CuAu4Sn (C2/m)

CuAu4Sn was derived from Cu5Sn (C2/m) by replacing 80% of the Cu by Au in an ordered pattern.

Structure relaxed by PBEsol in a DFT program. Relaxed separately: the machine-learned potential PET-OMAD-S and r2SCAN.

Computing times, on virtual CPUs of a shared AMD EPYC server
Method | k-points | One run
PBEsol | 12×12×8 | 2.2 min on 1 CPU
r2SCAN | 12×12×8 | 56 s on 2 CPUs
PET-OMAD-S | n/a | under 1 s on 1 CPU
One run is the wall time to compute the 6-atom cell from scratch, at fixed geometry with those k-points, plus any analysis of its bands, orbitals and charges, which differs between methods.

The cell's proportions changed by 32% as it relaxed. The density of states is a broadened average over interpolated bands, and can be 20% or more from the value at the Fermi level itself.

Property | PBEsol | PET-OMAD-S | r2SCAN
Formation energy (eV/atom) | −0.046 | −0.046 | −0.008
Volume per atom (Å³) | 17.16 | 17.09 | 17.69
Bulk modulus (GPa) | 132 | 125 | 117
Density of states within 0.4 eV of E_F (states/eV per atom) | 0.31 | n/a | 0.30
Shear modulus (GPa) | 21 | 21 | 20
Debye temperature from elasticity (K) | 151 | 152 | 148

It has no band gap in PBEsol, and the states at the Fermi level are mainly Au s, Sn p and Au d.

At 0 K, PBEsol finds no imaginary vibration at the zone centre, though PET-OMAD-S finds a vibration that is very soft or unstable.

Monoclinic, C2/m (No. 12), with a = 9.493 Å, b = 3.515 Å, c = 6.614 Å, β = 111.1°
Cu 2a (0, 0, 0)
Au 4i (0.352, 0, 0.146), 4i (0.674, 0, 0.309)
Sn 2c (0, 0, 1/2)